Relaxed structures: Ga3AlIn2N6

A uniaxial stress strained Ga3AlIn2N6 along [1-100]. Positive strain is tensile. Indices refer to the conventional cell of the ordered crystal (P31m). On the hexagonal axes of the simpler crystal in which In and Al aren't told apart, [1-100] is of the type <11-20>. The atoms and the rest of the lattice relaxed, so that the only stress is the imposed one.

Ga3AlIn2N6 (P31m), -3% uniaxial strain along [1-100], relaxed in r2SCAN:
{"group": "Cm", "cell": {"a": 5.756, "b": 9.576, "c": 5.36, "beta": 90.0}, "sites": [["Al", "2a", 0.3338, 0, 0.5024], ["Ga", "2a", 0.1564, 0.5, 0.9953], ["Ga", "4b", 0.1703, 0.1622, 0.9956], ["In", "4b", 0.3362, 0.3337, 0.4975], ["N", "2a", 0.1309, 0.5, 0.6348], ["N", "2a", 0.336, 0, 0.1428], ["N", "4b", 0.1785, 0.1512, 0.6352], ["N", "4b", 0.3365, 0.3336, 0.0941]]}

Ga3AlIn2N6 (P31m), -3% uniaxial strain along [1-100], relaxed in PBEsol:
{"group": "Cm", "cell": {"a": 5.749, "b": 9.563, "c": 5.364, "beta": 90.0}, "sites": [["Al", "2a", 0.1672, 0.5, 0.4984], ["Ga", "2a", 0.49, 0.5, 0.0046], ["Ga", "4b", 0.0035, 0.3377, 0.0043], ["In", "4b", 0.1694, 0.1664, 0.5032], ["N", "2a", 0.1695, 0.5, 0.8579], ["N", "2a", 0.465, 0.5, 0.3649], ["N", "4b", 0.0113, 0.3484, 0.3645], ["N", "4b", 0.17, 0.1664, 0.9051]]}

Ga3AlIn2N6 (P31m), -1.5% uniaxial strain along [1-100], relaxed in r2SCAN:
{"group": "Cm", "cell": {"a": 5.728, "b": 9.724, "c": 5.345, "beta": 90.0}, "sites": [["Al", "2a", 0.3336, 0, 0.5025], ["Ga", "2a", 0.157, 0.5, 0.9959], ["Ga", "4b", 0.1708, 0.1622, 0.996], ["In", "4b", 0.3347, 0.3335, 0.4988], ["N", "2a", 0.133, 0.5, 0.6341], ["N", "2a", 0.3347, 0, 0.1419], ["N", "4b", 0.1805, 0.151, 0.6343], ["N", "4b", 0.3349, 0.3335, 0.0937]]}

Ga3AlIn2N6 (P31m), -1.5% uniaxial strain along [1-100], relaxed in PBEsol:
{"group": "Cm", "cell": {"a": 5.721, "b": 9.711, "c": 5.349, "beta": 90.0}, "sites": [["Al", "2a", 0.3336, 0, 0.5018], ["Ga", "2a", 0.1574, 0.5, 0.9961], ["Ga", "4b", 0.1706, 0.1623, 0.9962], ["In", "4b", 0.3347, 0.3335, 0.4981], ["N", "2a", 0.1338, 0.5, 0.6344], ["N", "2a", 0.3348, 0, 0.1412], ["N", "4b", 0.1799, 0.1514, 0.6346], ["N", "4b", 0.335, 0.3334, 0.0944]]}

Ga3AlIn2N6 (P31m), +1.5% uniaxial strain along [1-100], relaxed in r2SCAN:
{"group": "Cm", "cell": {"a": 5.67, "b": 10.02, "c": 5.314, "beta": 90.01}, "sites": [["Al", "2a", 0.1665, 0.5, 0.4971], ["Ga", "2a", 0.4914, 0.5, 0.0029], ["Ga", "4b", 0.0049, 0.3379, 0.003], ["In", "4b", 0.1653, 0.1668, 0.4986], ["N", "2a", 0.1653, 0.5, 0.8596], ["N", "2a", 0.4706, 0.5, 0.3674], ["N", "4b", 0.0179, 0.3493, 0.3676], ["N", "4b", 0.1651, 0.1668, 0.9073]]}

Ga3AlIn2N6 (P31m), +1.5% uniaxial strain along [1-100], relaxed in PBEsol:
{"group": "Cm", "cell": {"a": 5.663, "b": 10.007, "c": 5.317, "beta": 90.0}, "sites": [["Al", "2a", 0.1664, 0.5, 0.4977], ["Ga", "2a", 0.4917, 0.5, 0.0027], ["Ga", "4b", 0.0047, 0.3378, 0.0028], ["In", "4b", 0.1653, 0.1668, 0.4993], ["N", "2a", 0.1652, 0.5, 0.8603], ["N", "2a", 0.4715, 0.5, 0.3671], ["N", "4b", 0.0175, 0.3488, 0.3673], ["N", "4b", 0.165, 0.1668, 0.9066]]}

Ga3AlIn2N6 (P31m), +3% uniaxial strain along [1-100], relaxed in r2SCAN:
{"group": "Cm", "cell": {"a": 5.641, "b": 10.168, "c": 5.298, "beta": 90.02}, "sites": [["Al", "2a", 0.1671, 0.5, 0.5032], ["Ga", "2a", 0.3416, 0, 0.9976], ["Ga", "4b", 0.3282, 0.338, 0.9974], ["In", "4b", 0.1694, 0.167, 0.5027], ["N", "2a", 0.1695, 0.5, 0.1397], ["N", "2a", 0.3605, 0, 0.6319], ["N", "4b", 0.1699, 0.1669, 0.0922], ["N", "4b", 0.3133, 0.3493, 0.6315]]}

Ga3AlIn2N6 (P31m), +3% uniaxial strain along [1-100], relaxed in PBEsol:
{"group": "Cm", "cell": {"a": 5.633, "b": 10.155, "c": 5.301, "beta": 90.01}, "sites": [["Al", "2a", 0.1662, 0.5, 0.4974], ["Ga", "2a", 0.492, 0.5, 0.0022], ["Ga", "4b", 0.005, 0.3378, 0.0024], ["In", "4b", 0.164, 0.167, 0.498], ["N", "2a", 0.1637, 0.5, 0.861], ["N", "2a", 0.4738, 0.5, 0.3679], ["N", "4b", 0.0198, 0.3488, 0.3682], ["N", "4b", 0.1633, 0.1669, 0.9071]]}

Ga3AlIn2N6 (P31m), +3% uniaxial strain along [1-100], other dimensions held, relaxed in r2SCAN:
{"group": "Cm", "cell": {"a": 5.699, "b": 10.168, "c": 5.33, "beta": 90.0}, "sites": [["Al", "2a", 0.3331, 0, 0.5034], ["Ga", "2a", 0.1581, 0.5, 0.9972], ["Ga", "4b", 0.1715, 0.1621, 0.997], ["In", "4b", 0.3314, 0.3331, 0.5027], ["N", "2a", 0.1383, 0.5, 0.6319], ["N", "2a", 0.3315, 0, 0.1398], ["N", "4b", 0.1855, 0.1507, 0.6316], ["N", "4b", 0.3311, 0.3332, 0.0926]]}

Ga3AlIn2N6 (P31m), +3% uniaxial strain along [1-100], other dimensions held, relaxed in PBEsol:
{"group": "Cm", "cell": {"a": 5.692, "b": 10.155, "c": 5.333, "beta": 90.0}, "sites": [["Al", "2a", 0.333, 0, 0.5028], ["Ga", "2a", 0.1584, 0.5, 0.9974], ["Ga", "4b", 0.1714, 0.1622, 0.9972], ["In", "4b", 0.3315, 0.3331, 0.502], ["N", "2a", 0.1392, 0.5, 0.6321], ["N", "2a", 0.3313, 0, 0.139], ["N", "4b", 0.1852, 0.1512, 0.6318], ["N", "4b", 0.331, 0.3332, 0.0933]]}
